Relaxed structures: Mo2V2S7Se

In Mo2V2S7Se, one Mo atom in 6 (site 1 of 2) was replaced by Sc or Cr. All runs used one cell of 36 atoms, in which the atoms and the lattice relaxed.

Mo2V2S7Se (P3m1), spin-polarized, relaxed in rVV10:
{"group": "P3m1", "cell": {"a": 3.231, "c": 24.656}, "sites": [["Mo", "1c", "2/3", "1/3", 0.1211], ["Mo", "1c", "2/3", "1/3", 0.6265], ["S", "1b", "1/3", "2/3", 0.0575], ["S", "1b", "1/3", "2/3", 0.1848], ["S", "1b", "1/3", "2/3", 0.5629], ["S", "1b", "1/3", "2/3", 0.6902], ["S", "1c", "2/3", "1/3", 0.4402], ["S", "1c", "2/3", "1/3", 0.8135], ["S", "1c", "2/3", "1/3", 0.9342], ["Se", "1c", "2/3", "1/3", 0.3133], ["V", "1b", "1/3", "2/3", 0.3818], ["V", "1b", "1/3", "2/3", 0.8738]]}

Mo2V2S7Se (P3m1), spin-polarized, relaxed in HSE06+D3(BJ):
{"group": "P3m1", "cell": {"a": 3.127, "c": 23.731}, "sites": [["Mo", "1c", "2/3", "1/3", 0.3737], ["Mo", "1c", "2/3", "1/3", 0.8778], ["S", "1b", "1/3", "2/3", 0.3086], ["S", "1b", "1/3", "2/3", 0.4388], ["S", "1b", "1/3", "2/3", 0.8126], ["S", "1b", "1/3", "2/3", 0.9429], ["S", "1c", "2/3", "1/3", 0.064], ["S", "1c", "2/3", "1/3", 0.1877], ["S", "1c", "2/3", "1/3", 0.5593], ["Se", "1c", "2/3", "1/3", 0.6889], ["V", "1b", "1/3", "2/3", 0.1259], ["V", "1b", "1/3", "2/3", 0.6197]]}

Sc substituting for Mo (site 1 of 2) in Mo2V2S7Se (P3m1), 1 in 6, spin-polarized, relaxed in rVV10:
{"group": "P31m", "cell": {"a": 5.667, "c": 24.459}, "sites": [["Mo", "1a", 0, 0, 0.121], ["Mo", "2b", "1/3", "2/3", 0.121], ["Mo", "2b", "1/3", "2/3", 0.627], ["S", "1a", 0, 0, 0.4408], ["S", "1a", 0, 0, 0.8127], ["S", "1a", 0, 0, 0.9337], ["S", "2b", "1/3", "2/3", 0.4405], ["S", "2b", "1/3", "2/3", 0.8129], ["S", "2b", "1/3", "2/3", 0.9337], ["S", "3c", 0, 0.3333, 0.1847], ["S", "3c", 0, 0.3333, 0.0573], ["S", "3c", 0, 0.3538, 0.6912], ["S", "3c", 0, 0.3545, 0.5625], ["Sc", "1a", 0, 0, 0.6267], ["Se", "1a", 0, 0, 0.3137], ["Se", "2b", "1/3", "2/3", 0.3137], ["V", "3c", 0, 0.3332, 0.3824], ["V", "3c", 0, 0.3333, 0.8732]]}

Sc substituting for Mo (site 1 of 2) in Mo2V2S7Se (P3m1), 1 in 6, spin-polarized, relaxed in HSE06+D3(BJ):
{"group": "P31m", "cell": {"a": 5.49, "c": 23.534}, "sites": [["Mo", "1a", 0, 0, 0.1221], ["Mo", "2b", "1/3", "2/3", 0.1221], ["Mo", "2b", "1/3", "2/3", 0.6263], ["S", "1a", 0, 0, 0.4415], ["S", "1a", 0, 0, 0.8115], ["S", "1a", 0, 0, 0.9355], ["S", "2b", "1/3", "2/3", 0.4412], ["S", "2b", "1/3", "2/3", 0.8118], ["S", "2b", "1/3", "2/3", 0.9355], ["S", "3c", 0, 0.3333, 0.1872], ["S", "3c", 0, 0.3333, 0.0571], ["S", "3c", 0, 0.3558, 0.6922], ["S", "3c", 0, 0.3559, 0.5604], ["Sc", "1a", 0, 0, 0.6263], ["Se", "1a", 0, 0, 0.3117], ["Se", "2b", "1/3", "2/3", 0.3117], ["V", "3c", 0, 0.3333, 0.381], ["V", "3c", 0, 0.3333, 0.8736]]}

Cr substituting for Mo (site 1 of 2) in Mo2V2S7Se (P3m1), 1 in 6, spin-polarized, relaxed in rVV10:
{"group": "P31m", "cell": {"a": 5.579, "c": 24.613}, "sites": [["Cr", "1a", 0, 0, 0.6265], ["Mo", "1a", 0, 0, 0.1211], ["Mo", "2b", "1/3", "2/3", 0.1211], ["Mo", "2b", "1/3", "2/3", 0.6265], ["S", "1a", 0, 0, 0.4411], ["S", "1a", 0, 0, 0.8126], ["S", "1a", 0, 0, 0.9336], ["S", "2b", "1/3", "2/3", 0.4413], ["S", "2b", "1/3", "2/3", 0.8124], ["S", "2b", "1/3", "2/3", 0.9336], ["S", "3c", 0, 0.3215, 0.6886], ["S", "3c", 0, 0.3216, 0.5645], ["S", "3c", 0, 0.3333, 0.1851], ["S", "3c", 0, 0.3333, 0.0572], ["Se", "1a", 0, 0, 0.3139], ["Se", "2b", "1/3", "2/3", 0.3139], ["V", "3c", 0, 0.3334, 0.873], ["V", "3c", 0, 0.3335, 0.3827]]}
